Relaxed structures: In3Al2BN6

In In3Al2BN6, every N atom was replaced by P or As. Each began in the structure of In3Al2BN6, and the atoms and the lattice relaxed within its symmetry.

In3Al2BAs6 (Cm), relaxed in PBE (VASP):
{"group": "Cm", "cell": {"a": 21.524, "b": 4.073, "c": 6.716, "beta": 90.05}, "sites": [["Al", "2a", 0.0636, 0.5, 0.509], ["Al", "2a", 0.2677, 0.5, 0.9901], ["As", "2a", 0.0729, 0.5, 0.1222], ["As", "2a", 0.1056, 0, 0.6798], ["As", "2a", 0.208, 0, 0.0983], ["As", "2a", 0.2774, 0.5, 0.6282], ["As", "2a", 0.3788, 0.5, 0.1015], ["As", "2a", 0.455, 0, 0.6067], ["B", "2a", 0.1147, 0, 0.0008], ["In", "2a", 0.2146, 0, 0.4955], ["In", "2a", 0.3905, 0.5, 0.488], ["In", "2a", 0.4512, 0, 0]]}
